Relaxed structures from a DFT study of B on O's site in Si2ON2 (Cmc21)

They can include metastable forms and reference structures, such as a clean host or a free molecule. Learned potentials proposed many of the starting structures, and made any amorphous part.

A periodic cell (BN32O15Si32, charge +3), relaxed in r2SCAN:
80
Lattice="8.8846 -5.5009 0 -8.8846 -5.5009 0 0 -5.5009 -9.712" pbc="T T T"
O 0 -9.722 -9.504
O -4.356 -12.652 -9.432
O 4.355 -12.649 -9.437
N -2.22 -14.395 -8.995
N 2.221 -14.396 -8.993
N -6.921 -11.682 -9.014
N 6.92 -11.681 -9.013
N -1.895 -11.631 -8.994
N 1.895 -11.631 -8.994
N -2.578 -8.922 -8.986
N 2.577 -8.922 -8.986
Si -6.182 -8.982 -7.371
Si 6.182 -8.979 -7.372
Si -1.757 -6.431 -7.383
Si 1.757 -6.432 -7.383
Si -1.564 -11.738 -7.317
Si 1.565 -11.74 -7.317
Si -3.043 -9.126 -7.34
Si 3.043 -9.127 -7.34
O -4.652 -9.476 -7.1
O 4.652 -9.476 -7.102
O 0 -12.003 -7.013
O 0 -6.432 -7.038
B -0.001 -5.04 -6.7
N -2.421 -13.035 -6.551
N -2.625 -7.576 -6.555
N 2.626 -7.576 -6.555
N -1.524 -4.758 -6.597
N 1.525 -4.761 -6.597
N 2.421 -13.038 -6.55
N -2.065 -10.283 -6.546
N 2.066 -10.285 -6.546
Si -1.577 -10.146 -4.894
Si 1.578 -10.146 -4.894
Si -6.041 -7.379 -4.882
Si 6.042 -7.378 -4.883
O 0.001 -9.789 -4.757
Si -2.92 -7.436 -4.837
Si 2.921 -7.436 -4.838
Si -1.594 -4.653 -4.742
Si 1.595 -4.654 -4.742
O -4.473 -7.061 -4.638
O 4.474 -7.059 -4.638
O 0.001 -4.361 -4.573
N -1.901 -11.666 -4.129
N 1.902 -11.667 -4.129
N -6.339 -8.919 -4.134
N -2.498 -8.922 -4.112
N 2.499 -8.922 -4.113
N 6.338 -8.918 -4.134
N -1.965 -6.182 -4.14
N 1.965 -6.184 -4.14
Si -7.337 -6.347 -2.457
Si 7.336 -6.348 -2.457
Si -2.816 -9.09 -2.428
Si 2.815 -9.09 -2.428
Si -1.576 -6.308 -2.442
Si 1.574 -6.309 -2.442
Si -2.942 -3.572 -2.439
Si 2.941 -3.573 -2.439
O -0.001 -6.613 -2.252
O -4.386 -9.441 -2.182
O 4.385 -9.441 -2.182
O 0 -1.272 -2.175
N -1.816 -10.307 -1.708
N 1.816 -10.307 -1.707
N -2.47 -7.562 -1.703
N 2.467 -7.563 -1.702
N -6.314 -7.541 -1.721
N 6.313 -7.541 -1.722
N -1.954 -4.786 -1.715
N 1.952 -4.787 -1.715
Si -1.322 -10.189 -0.064
Si 1.321 -10.189 -0.063
Si -2.963 -1.922 -0.063
Si 2.962 -1.924 -0.063
Si -2.772 -7.399 -0.032
Si 2.771 -7.4 -0.032
Si -1.565 -4.61 -0.039
Si 1.565 -4.61 -0.038

A periodic cell (BN32O15Si32, charge -2, atomic moments summing to 0.4 μB), relaxed in r2SCAN:
80
Lattice="8.8846 -5.5009 0 -8.8846 -5.5009 0 0 -5.5009 -9.712" pbc="T T T"
Si -2.924 -12.941 -9.71
Si 2.937 -12.949 -9.711
Si -1.576 -10.196 -9.696
Si 1.593 -10.204 -9.696
Si -7.305 -10.104 -9.629
Si 7.325 -10.097 -9.628
O -4.47 -12.479 -9.539
O 4.481 -12.477 -9.54
O 0.01 -9.886 -9.447
N -6.924 -11.715 -8.967
N -1.949 -11.714 -8.952
N 1.958 -11.725 -8.952
N 6.936 -11.706 -8.965
N -6.053 -8.985 -8.986
N 2.526 -8.957 -8.957
N 6.077 -8.975 -8.984
N -2.508 -8.948 -8.956
B 0.012 -15.078 -8.836
Si 1.574 -11.856 -7.282
Si -1.567 -11.846 -7.282
Si -5.928 -9.087 -7.285
Si 2.831 -9.055 -7.263
Si 5.944 -9.08 -7.284
Si -2.815 -9.044 -7.263
Si -1.516 -6.24 -7.322
Si 1.537 -6.249 -7.323
O 0.003 -12.131 -7
O 4.381 -9.357 -6.907
O -4.364 -9.346 -6.903
O 0.009 -6.651 -6.919
N -2.502 -13.072 -6.528
N 2.505 -13.083 -6.528
N -6.785 -10.347 -6.484
N -1.911 -10.32 -6.532
N 1.925 -10.33 -6.533
N 6.809 -10.335 -6.485
N 2.443 -7.552 -6.532
N -2.426 -7.542 -6.532
Si -1.566 -10.177 -4.852
Si 1.581 -10.185 -4.853
Si -6.007 -7.433 -4.856
Si -2.841 -7.415 -4.876
Si 2.855 -7.424 -4.875
Si 6.02 -7.426 -4.853
Si -1.582 -4.679 -4.869
Si 1.602 -4.686 -4.868
O 0.011 -4.38 -4.69
O 0.009 -9.873 -4.591
O -4.427 -7.118 -4.63
O 4.439 -7.121 -4.623
N -1.962 -11.676 -4.093
N 1.973 -11.685 -4.094
N -6.41 -8.928 -4.088
N -2.476 -8.924 -4.103
N 2.494 -8.934 -4.104
N 6.433 -8.919 -4.087
N -1.946 -6.175 -4.08
N 1.957 -6.185 -4.081
Si -2.864 -9.089 -2.424
Si 2.881 -9.096 -2.424
Si -7.296 -6.308 -2.406
Si -1.573 -6.342 -2.414
Si 1.586 -6.35 -2.415
Si 7.311 -6.301 -2.406
Si -2.837 -3.573 -2.424
Si 2.855 -3.581 -2.424
O 0.007 -12.137 -2.227
O -4.453 -9.388 -2.223
O 4.472 -9.388 -2.225
O 0.006 -6.653 -2.185
N -1.984 -10.325 -1.658
N 2.006 -10.335 -1.658
N -6.415 -7.593 -1.668
N -2.503 -7.574 -1.668
N 2.514 -7.583 -1.668
N 6.426 -7.584 -1.668
N -1.934 -4.828 -1.66
N 1.952 -4.837 -1.66
Si -2.852 -1.913 0
Si 2.865 -1.921 -0.001

A periodic cell (BN64O31Si64, charge -2, atomic moments summing to 0.4 μB), relaxed in r2SCAN:
160
Lattice="-8.8846 0 9.712 8.8846 0 9.712 -8.8846 11.0019 0" pbc="T T T"
N -6.364 7.565 0.738
Si -2.938 1.922 2.406
Si -1.577 4.66 2.413
Si -6.029 7.462 2.421
Si -10.429 10.252 2.372
Si -7.34 10.25 2.372
O -4.453 7.127 2.67
O -8.885 9.853 2.729
N -2.07 0.668 3.21
N 2.072 0.665 3.21
N -2.506 3.431 3.169
N -6.94 6.205 3.179
N -6.416 8.96 3.164
Si -1.586 0.834 4.828
Si 1.586 0.832 4.828
Si -2.864 3.58 4.84
Si -1.576 6.336 4.836
Si -11.737 9.102 4.827
Si -6.033 9.101 4.827
Si -6.012 3.587 4.856
Si -7.31 6.341 4.854
O 0 1.139 5.029
O -4.437 3.912 5.091
O -8.884 6.656 5.101
O -4.452 9.406 5.087
N -6.38 2.079 5.605
N -2.464 2.092 5.615
N 2.465 2.09 5.615
N -6.933 4.832 5.611
N -1.947 4.831 5.598
N -6.393 7.588 5.603
N -2.501 7.575 5.597
N -10.827 10.335 5.618
N -6.943 10.333 5.618
Si -6.001 1.918 7.289
Si -2.844 1.941 7.278
Si 2.844 1.94 7.279
Si -7.304 4.666 7.288
Si -1.573 4.69 7.268
Si 1.572 4.689 7.268
Si -11.746 7.432 7.275
Si -6.023 7.431 7.275
Si -2.872 7.438 7.273
Si -10.456 10.187 7.281
Si -7.314 10.186 7.281
Si -1.581 10.209 7.306
O -4.412 1.63 7.498
O 4.413 1.631 7.499
O -8.885 4.357 7.507
O 0 4.376 7.505
O -4.448 7.108 7.51
O -8.885 9.864 7.536
N -6.878 0.679 8.042
N -1.932 0.694 8.045
N 1.933 0.692 8.045
N -6.349 3.447 8.03
N -2.459 3.439 8.041
N 2.459 3.438 8.041
N -10.826 6.189 8.036
N -6.942 6.187 8.036
N -1.949 6.192 8.029
N 1.95 6.191 8.029
N -11.364 8.936 8.036
N -6.406 8.934 8.036
N -2.505 8.935 8.027
Si -1.575 0.846 9.719
Si 1.575 0.845 9.719
Si -5.928 3.578 9.705
Si -2.84 3.614 9.709
Si 2.839 3.614 9.708
Si 5.928 3.58 9.705
Si -10.462 6.306 9.713
Si -7.307 6.304 9.713
Si -1.569 6.353 9.702
Si 1.569 6.352 9.701
Si -14.883 9.09 9.701
Si -11.731 9.077 9.708
Si -6.038 9.076 9.708
Si -2.887 9.092 9.702
Si -7.312 0.926 9.778
Si 7.312 0.928 9.779
O -4.38 4.074 9.899
O 4.38 4.075 9.899
O 0 6.713 9.929
O -13.298 9.387 9.932
O -4.472 9.387 9.932
O 0.001 1.179 9.969
O -8.884 6.617 9.96
N -6.038 2.037 10.416
N 6.039 2.039 10.416
N -15.767 10.32 10.445
N -2.003 10.322 10.445
B -8.884 1.477 10.537
N -2.506 2.092 10.473
N 2.507 2.091 10.472
N -10.854 4.799 10.459
N -6.916 4.797 10.459
N -1.881 4.831 10.462
N 1.879 4.829 10.461
N -11.365 7.569 10.467
N -6.403 7.567 10.466
N -2.52 7.567 10.451
N -10.816 10.33 10.467
N -6.954 10.328 10.467
Si -5.948 1.921 12.118
Si -7.309 4.658 12.125
Si -1.562 4.703 12.144
Si 1.562 4.702 12.144
Si -11.762 7.431 12.136
Si -6.007 7.43 12.136
Si -2.856 7.464 12.133
Si -10.452 10.182 12.144
Si -7.319 10.181 12.144
Si -2.843 1.945 12.159
Si 2.843 1.944 12.158
O -8.885 4.428 12.416
O -0.001 4.375 12.424
O -4.432 7.127 12.383
O -8.885 9.823 12.382
O -4.384 1.634 12.513
O 4.384 1.633 12.512
N -1.898 0.7 12.891
N 1.899 0.698 12.891
N -6.38 3.429 12.881
N -2.476 3.46 12.898
N 2.476 3.459 12.897
N -10.848 6.182 12.883
N -6.921 6.18 12.882
N -1.943 6.208 12.891
N -11.388 8.945 12.89
N -6.382 8.944 12.89
N -2.468 8.962 12.876
Si -7.307 6.335 14.548
Si -1.57 0.836 14.581
Si 1.57 0.834 14.581
Si -6.021 3.579 14.551
Si -2.872 3.588 14.568
Si -1.574 6.343 14.566
Si -11.76 9.093 14.567
Si -6.01 9.092 14.567
O 0 1.165 14.837
O -4.448 3.912 14.802
O -8.884 6.662 14.788
O -4.433 9.406 14.799
N -2.503 2.081 15.318
N -6.938 4.829 15.31
N -1.953 4.835 15.323
N -6.382 7.574 15.309
N -2.491 7.59 15.316
N -10.831 10.326 15.321
N -6.939 10.324 15.321
Si -2.884 1.92 17.001
Si -1.581 4.668 17
Si -6.012 7.436 16.985
Si -7.305 10.207 17.018
O -4.436 7.108 17.222
O -8.885 9.869 17.217
N -2.537 3.449 17.742
N -6.38 8.934 17.739
N -2.006 0.682 17.754

A periodic cell (BN32O15Si32, charge +2, atomic moments summing to 0.7 μB), relaxed in r2SCAN:
80
Lattice="8.8846 -5.5009 0 -8.8846 -5.5009 0 0 -5.5009 -9.712" pbc="T T T"
Si -7.092 -10.243 -9.71
Si 7.097 -10.246 -9.711
O -4.333 -12.689 -9.472
O 4.333 -12.675 -9.49
O -0.002 -9.752 -9.495
N -1.874 -11.669 -8.962
N 1.871 -11.671 -8.963
N -2.516 -8.948 -8.964
N 2.51 -8.948 -8.964
N -2.418 -14.401 -8.923
N 2.427 -14.399 -8.923
N -6.596 -11.682 -8.935
N 6.599 -11.683 -8.932
B 0.003 -5.267 -8.849
O 0.002 -6.079 -7.747
Si -1.551 -11.826 -7.277
Si 1.549 -11.825 -7.278
Si -2.822 -9.093 -7.285
Si 2.822 -9.093 -7.286
Si -5.978 -9.012 -7.262
Si 5.979 -9.013 -7.263
Si -1.808 -6.252 -7.314
Si 1.81 -6.251 -7.315
O -0.001 -12.201 -6.998
O -4.407 -9.321 -7.043
O 4.408 -9.324 -7.048
N -2.51 -13.035 -6.521
N 2.508 -13.034 -6.521
N -6.855 -10.295 -6.505
N -1.919 -10.322 -6.524
N 1.918 -10.322 -6.524
N 6.856 -10.296 -6.504
N -2.347 -7.6 -6.498
N 2.35 -7.6 -6.499
Si -5.983 -7.402 -4.852
Si 5.983 -7.402 -4.852
Si -1.565 -10.184 -4.845
Si 1.566 -10.184 -4.845
Si -2.824 -7.423 -4.833
Si 2.825 -7.422 -4.833
Si -1.584 -4.644 -4.841
Si 1.585 -4.644 -4.841
O -4.399 -7.082 -4.666
O 4.4 -7.081 -4.665
O 0 -4.31 -4.704
O 0 -9.869 -4.574
N -1.961 -11.684 -4.086
N 1.963 -11.684 -4.085
N -6.357 -8.92 -4.104
N -2.486 -8.937 -4.1
N 2.487 -8.936 -4.101
N 6.358 -8.92 -4.104
N -1.91 -6.168 -4.104
N 1.909 -6.169 -4.104
Si -2.858 -9.071 -2.438
Si 2.856 -9.069 -2.439
Si -7.309 -6.357 -2.426
Si 7.312 -6.357 -2.426
Si -1.56 -6.312 -2.431
Si 1.555 -6.312 -2.432
Si -2.895 -3.589 -2.439
Si 2.894 -3.591 -2.438
O -4.42 -9.411 -2.162
O 4.419 -9.406 -2.162
O 0.001 -12.177 -2.143
O -0.002 -6.622 -2.147
N -1.931 -10.326 -1.673
N 1.933 -10.326 -1.673
N -6.349 -7.576 -1.677
N -2.453 -7.576 -1.687
N 2.446 -7.577 -1.688
N 6.353 -7.577 -1.677
N -1.959 -4.814 -1.679
N 1.955 -4.814 -1.679
Si -2.761 -7.406 -0.019
Si 2.762 -7.404 -0.022
Si -1.556 -4.654 -0.018
Si 1.551 -4.655 -0.017
Si -3.007 -2.007 -0.041
Si 3.007 -2.01 -0.04

A periodic cell (BN32O15Si32, charge +3), relaxed in HSE06:
80
Lattice="8.8846 -5.5009 0 -8.8846 -5.5009 0 0 -5.5009 -9.712" pbc="T T T"
Si -2.926 -12.861 -9.711
Si 2.92 -12.862 -9.711
O -0.003 -9.822 -9.475
O -4.535 -12.545 -9.42
O 4.529 -12.541 -9.423
N -1.405 -6.267 -9.104
N 1.398 -6.264 -9.104
N -2.399 -14.388 -8.967
N 2.395 -14.39 -8.967
N -2.464 -8.916 -8.952
N 2.456 -8.916 -8.951
N -1.995 -11.647 -8.948
N 1.987 -11.648 -8.947
Si -1.581 -11.786 -7.279
Si 1.574 -11.787 -7.279
Si -6.072 -9.052 -7.287
Si -2.916 -9.076 -7.289
Si 2.909 -9.077 -7.288
Si 6.065 -9.052 -7.288
Si -1.51 -6.358 -7.22
Si 1.502 -6.358 -7.22
O -0.004 -12.069 -7.08
O -4.497 -9.386 -7.128
O 4.491 -9.387 -7.13
O -0.004 -6.778 -6.846
N -6.999 -10.321 -6.585
N 6.994 -10.32 -6.585
N -2.576 -7.525 -6.582
N 2.568 -7.526 -6.582
N -2.45 -13.06 -6.517
N 2.442 -13.061 -6.515
N -1.996 -10.298 -6.5
N 1.99 -10.3 -6.499
Si -2.935 -7.377 -4.875
Si 2.928 -7.378 -4.876
Si -1.566 -4.664 -4.874
Si 1.56 -4.666 -4.874
Si -1.566 -10.115 -4.845
Si 1.56 -10.116 -4.845
Si -6.066 -7.404 -4.849
Si 6.059 -7.402 -4.85
O -0.003 -9.759 -4.621
O -4.502 -7.04 -4.608
O 4.495 -7.039 -4.609
O -0.003 -4.34 -4.623
N -1.847 -11.669 -4.051
N 1.84 -11.67 -4.051
N -6.399 -8.925 -4.119
N -2.538 -8.891 -4.115
N 2.533 -8.892 -4.115
N 6.393 -8.924 -4.119
N -1.973 -6.162 -4.125
N 1.966 -6.164 -4.125
Si -1.572 -6.311 -2.453
Si 1.564 -6.313 -2.452
Si -2.873 -3.598 -2.46
Si 2.867 -3.601 -2.459
Si -2.906 -9.007 -2.446
Si 2.9 -9.008 -2.446
Si -7.213 -6.258 -2.373
Si 7.207 -6.257 -2.374
O -4.451 -9.396 -2.163
O 4.445 -9.393 -2.162
O -0.004 -6.675 -2.212
N -1.904 -10.224 -1.678
N 1.9 -10.226 -1.677
N -6.398 -7.567 -1.686
N 6.392 -7.565 -1.686
N -2.541 -7.518 -1.666
N 2.532 -7.519 -1.665
N -1.93 -4.801 -1.688
N 1.923 -4.803 -1.687
O -0.003 -1.05 -1.486
Si -1.332 -9.937 -0.079
Si 1.328 -9.94 -0.077
B -0.004 -0.975 -0.06
Si -1.568 -4.674 -0.015
Si 1.56 -4.675 -0.015
Si -2.826 -1.965 -0.024
Si 2.821 -1.967 -0.025

A periodic cell (BN32O15Si32, charge +2, net moment 1 μB), relaxed in HSE06:
80
Lattice="8.8846 -5.5009 0 -8.8846 -5.5009 0 0 -5.5009 -9.712" pbc="T T T"
Si -1.559 -10.196 -9.695
Si 1.552 -10.195 -9.697
Si -2.858 -7.487 -9.703
Si 2.851 -7.486 -9.703
O -4.468 -12.627 -9.559
O 4.463 -12.624 -9.561
O -0.003 -9.862 -9.404
N -2.486 -14.393 -8.915
N 2.48 -14.391 -8.916
N -6.874 -11.694 -8.921
N -1.966 -11.688 -8.942
N 1.96 -11.686 -8.941
N 6.868 -11.696 -8.921
N -2.503 -8.966 -8.942
N 2.495 -8.965 -8.943
Si -1.57 -11.823 -7.274
Si 1.565 -11.822 -7.273
Si -2.885 -9.093 -7.268
Si 2.878 -9.091 -7.268
Si -1.584 -6.343 -7.253
Si 1.578 -6.342 -7.253
Si -6.025 -9.071 -7.237
Si 6.018 -9.072 -7.236
O -0.003 -6.672 -7.098
O -0.003 -12.149 -7.044
O -4.458 -9.413 -7.033
O 4.451 -9.413 -7.034
N -2.485 -13.064 -6.514
N 2.48 -13.062 -6.514
N -6.964 -10.321 -6.527
N -1.946 -10.319 -6.508
N 1.939 -10.317 -6.51
N 6.957 -10.323 -6.526
N -2.527 -7.573 -6.521
N 2.522 -7.571 -6.521
Si -1.566 -10.126 -4.851
Si 1.56 -10.125 -4.852
Si -2.926 -7.407 -4.859
Si 2.921 -7.404 -4.859
Si -1.566 -4.694 -4.855
Si 1.558 -4.693 -4.856
Si -6.06 -7.421 -4.849
Si 6.054 -7.422 -4.85
O -0.003 -9.764 -4.577
O -4.497 -7.079 -4.58
O 4.492 -7.076 -4.58
O -0.004 -4.414 -4.58
N -1.863 -11.678 -4.09
N 1.858 -11.676 -4.089
N -6.466 -8.914 -4.105
N -2.568 -8.933 -4.108
N 2.562 -8.931 -4.11
N 6.456 -8.916 -4.104
N -1.987 -6.186 -4.101
N 1.98 -6.184 -4.101
Si -3.034 -9 -2.467
Si 3.027 -8.997 -2.468
Si -1.56 -6.359 -2.446
Si 1.553 -6.358 -2.446
Si -7.154 -6.242 -2.42
Si 7.147 -6.243 -2.42
Si -2.724 -3.582 -2.437
Si 2.716 -3.58 -2.437
O -4.592 -9.223 -2.177
O 4.584 -9.223 -2.172
O -0.003 -6.748 -2.236
O -0.003 -11.439 -1.861
N -2.348 -10.36 -1.661
N 2.339 -10.356 -1.663
N -2.496 -7.578 -1.672
N 2.491 -7.576 -1.671
N -1.881 -4.85 -1.666
N 1.873 -4.848 -1.668
N -6.609 -7.611 -1.624
N 6.602 -7.613 -1.625
B -0.003 -10.607 -0.754
Si -2.881 -7.398 -0.011
Si 2.875 -7.395 -0.01
Si -7.004 -4.713 -0.026
Si 6.998 -4.714 -0.025

A periodic cell (BN32O15Si32, charge +1), relaxed in HSE06:
80
Lattice="8.8846 -5.5009 0 -8.8846 -5.5009 0 0 -5.5009 -9.712" pbc="T T T"
Si -1.566 -10.209 -9.693
Si 1.565 -10.206 -9.695
Si -2.831 -7.474 -9.709
O -4.483 -12.632 -9.624
O 4.477 -12.638 -9.613
O 0 -9.905 -9.406
N -2.533 -14.411 -8.922
N 2.519 -14.408 -8.923
N -6.844 -11.687 -8.904
N -1.991 -11.696 -8.941
N 1.987 -11.693 -8.941
N 6.838 -11.689 -8.903
N -2.49 -8.964 -8.939
N 2.489 -8.962 -8.939
Si -1.576 -11.835 -7.279
Si 1.57 -11.834 -7.28
Si -6.016 -9.079 -7.251
Si -2.876 -9.094 -7.267
Si 2.87 -9.092 -7.265
Si -1.59 -6.339 -7.263
Si 1.583 -6.338 -7.265
Si 6.008 -9.08 -7.248
O -0.003 -12.156 -7.073
O -0.003 -6.654 -7.092
O -4.447 -9.407 -7.012
O 4.44 -9.407 -7.005
N -2.477 -13.076 -6.51
N 2.472 -13.074 -6.511
N -6.948 -10.326 -6.521
N -1.942 -10.329 -6.51
N 1.934 -10.327 -6.512
N 6.94 -10.327 -6.52
N -2.514 -7.582 -6.512
N 2.509 -7.578 -6.512
Si -2.94 -7.42 -4.857
Si 2.936 -7.418 -4.858
Si -1.571 -4.713 -4.856
Si 1.566 -4.711 -4.857
Si -1.565 -10.132 -4.849
Si 1.559 -10.129 -4.85
Si -6.086 -7.42 -4.843
Si 6.081 -7.422 -4.841
O -0.003 -9.74 -4.594
O -4.515 -7.088 -4.594
O 4.51 -7.089 -4.592
O -0.003 -4.475 -4.588
N -1.836 -11.681 -4.08
N 1.83 -11.679 -4.083
N -6.503 -8.911 -4.1
N -2.584 -8.948 -4.111
N 2.577 -8.945 -4.111
N 6.496 -8.914 -4.1
N -2.01 -6.196 -4.091
N 2.008 -6.192 -4.091
Si -3.059 -9.025 -2.464
Si 3.053 -9.025 -2.464
Si -1.567 -6.377 -2.441
Si 1.566 -6.374 -2.441
Si -7.197 -6.203 -2.396
Si 7.183 -6.206 -2.394
Si -2.677 -3.558 -2.429
Si 2.67 -3.55 -2.428
O 0 -6.736 -2.259
O -4.634 -9.105 -2.201
O 4.627 -9.126 -2.198
O -0.008 -11.292 -1.842
N 2.461 -10.402 -1.664
N -2.467 -7.614 -1.665
N 2.472 -7.609 -1.667
N -1.89 -4.865 -1.663
N 1.889 -4.863 -1.665
N 6.402 -4.907 -1.663
N -6.711 -7.613 -1.61
N 6.696 -7.617 -1.61
B -0.008 -10.434 -0.661
Si -7.043 -4.709 -0.058
Si 7.027 -4.711 -0.06
Si -2.896 -7.421 -0.013
Si 2.89 -7.42 -0.013
Si 2.825 -1.971 0

A periodic cell (BN32O15Si32, net moment 1 μB), relaxed in HSE06:
80
Lattice="8.8846 -5.5009 0 -8.8846 -5.5009 0 0 -5.5009 -9.712" pbc="T T T"
Si -1.571 -10.188 -9.708
Si 1.579 -10.183 -9.707
O 4.496 -12.497 -9.55
O -4.482 -12.501 -9.544
O 0.004 -9.88 -9.447
N -6.91 -11.659 -8.954
N -1.961 -11.697 -8.958
N 1.976 -11.69 -8.956
N 6.926 -11.667 -8.957
N -2.496 -8.935 -8.954
N 2.5 -8.928 -8.954
N -6.12 -8.925 -8.942
N 6.132 -8.932 -8.943
Si -1.564 -11.843 -7.291
Si 1.577 -11.839 -7.29
Si -5.915 -9.059 -7.252
Si -2.817 -9.073 -7.269
Si 2.825 -9.068 -7.269
Si 5.925 -9.065 -7.253
Si -1.571 -6.295 -7.298
Si 1.584 -6.29 -7.296
O 0.007 -12.213 -7.08
O 0.007 -6.574 -7.051
O -4.368 -9.4 -6.915
O 4.375 -9.399 -6.918
N -2.517 -13.059 -6.533
N 2.532 -13.052 -6.53
N -6.901 -10.289 -6.545
N -1.878 -10.319 -6.538
N 1.887 -10.313 -6.537
N 6.907 -10.296 -6.544
N -2.456 -7.557 -6.532
N 2.47 -7.551 -6.531
Si -1.558 -10.169 -4.855
Si 1.568 -10.163 -4.854
Si -6.007 -7.407 -4.855
Si -2.861 -7.413 -4.868
Si 2.873 -7.405 -4.867
Si 6.019 -7.413 -4.858
Si -1.572 -4.665 -4.875
Si 1.58 -4.66 -4.875
O 0.004 -4.358 -4.661
O 0.005 -9.837 -4.57
O -4.432 -7.098 -4.615
O 4.446 -7.096 -4.616
N -1.938 -11.678 -4.11
N 1.953 -11.67 -4.107
N -6.416 -8.909 -4.107
N -2.498 -8.926 -4.118
N 2.505 -8.917 -4.118
N 6.419 -8.917 -4.108
N -1.947 -6.17 -4.108
N 1.96 -6.161 -4.105
Si -2.917 -9.066 -2.459
Si 2.924 -9.059 -2.458
Si -7.294 -6.302 -2.431
Si -1.567 -6.342 -2.436
Si 1.577 -6.337 -2.434
Si 7.306 -6.309 -2.433
Si -2.814 -3.577 -2.437
Si 2.822 -3.571 -2.437
O 0.006 -12.019 -2.187
O -4.488 -9.355 -2.219
O 4.494 -9.352 -2.216
O 0.005 -6.671 -2.217
N -2.087 -10.349 -1.686
N 2.092 -10.34 -1.685
N -6.454 -7.587 -1.666
N -2.505 -7.577 -1.678
N 2.517 -7.569 -1.677
N 6.469 -7.595 -1.667
N -1.925 -4.835 -1.671
N 1.93 -4.827 -1.671
B 0.004 -9.421 -0.035
Si -2.927 -7.402 -0.013
Si 2.94 -7.395 -0.012
Si -7.1 -4.613 -0.001
Si 7.112 -4.62 -0.004
Si -2.837 -1.922 -0.011
Si 2.85 -1.916 -0.009

A periodic cell (BN32O15Si32, charge -1, net moment 2 μB), relaxed in HSE06:
80
Lattice="8.8846 -5.5009 0 -8.8846 -5.5009 0 0 -5.5009 -9.712" pbc="T T T"
Si -7.216 -10.101 -9.696
Si 7.186 -10.102 -9.696
O -4.51 -12.482 -9.559
O 4.479 -12.48 -9.563
O -0.016 -9.897 -9.457
B -0.015 -14.901 -9.318
N -6.951 -11.684 -8.966
N -1.986 -11.713 -8.966
N 1.955 -11.713 -8.966
N 6.92 -11.685 -8.965
N -6.071 -8.965 -8.98
N 6.041 -8.966 -8.98
N -2.52 -8.943 -8.964
N 2.487 -8.942 -8.964
Si -1.585 -11.858 -7.301
Si 1.553 -11.857 -7.301
Si -5.932 -9.079 -7.286
Si -2.837 -9.077 -7.277
Si 2.805 -9.076 -7.277
Si 5.9 -9.079 -7.286
Si -1.583 -6.294 -7.313
Si 1.551 -6.293 -7.313
O -0.016 -12.184 -7.05
O -0.016 -6.582 -7.013
O -4.383 -9.388 -6.904
O 4.351 -9.389 -6.905
N -2.532 -13.076 -6.544
N 2.501 -13.075 -6.544
N -6.883 -10.316 -6.544
N -1.913 -10.333 -6.546
N 1.881 -10.332 -6.547
N 6.851 -10.317 -6.543
N -2.463 -7.567 -6.537
N 2.433 -7.566 -6.537
Si -1.583 -10.182 -4.865
Si 1.552 -10.181 -4.865
Si -6.031 -7.427 -4.869
Si -2.876 -7.426 -4.877
Si 2.845 -7.425 -4.877
Si 6 -7.428 -4.868
Si -1.598 -4.68 -4.89
Si 1.567 -4.679 -4.89
O -0.015 -4.382 -4.691
O -0.015 -9.862 -4.594
O -4.453 -7.12 -4.636
O 4.423 -7.12 -4.636
N -1.974 -11.684 -4.113
N 1.943 -11.683 -4.113
N -6.442 -8.925 -4.113
N -2.509 -8.935 -4.12
N 2.477 -8.934 -4.12
N 6.41 -8.926 -4.113
N -1.973 -6.178 -4.108
N 1.942 -6.178 -4.107
Si -2.92 -9.086 -2.451
Si 2.888 -9.086 -2.451
Si -1.593 -6.353 -2.437
Si 1.56 -6.352 -2.437
Si -7.316 -6.307 -2.43
Si 7.285 -6.308 -2.429
Si -2.84 -3.582 -2.443
Si 2.808 -3.582 -2.444
O -0.015 -12.072 -2.223
O -4.501 -9.372 -2.243
O 4.469 -9.371 -2.242
O -0.016 -6.67 -2.226
N -2.08 -10.351 -1.684
N 2.049 -10.35 -1.684
N -6.468 -7.6 -1.677
N -2.532 -7.583 -1.684
N 2.499 -7.582 -1.684
N 6.438 -7.601 -1.677
N -1.951 -4.842 -1.676
N 1.918 -4.84 -1.677
Si -2.962 -7.428 -0.016
Si 2.931 -7.426 -0.017
Si -1.596 -4.7 0
Si 1.564 -4.7 0
Si -2.855 -1.915 -0.018
Si 2.824 -1.915 -0.018
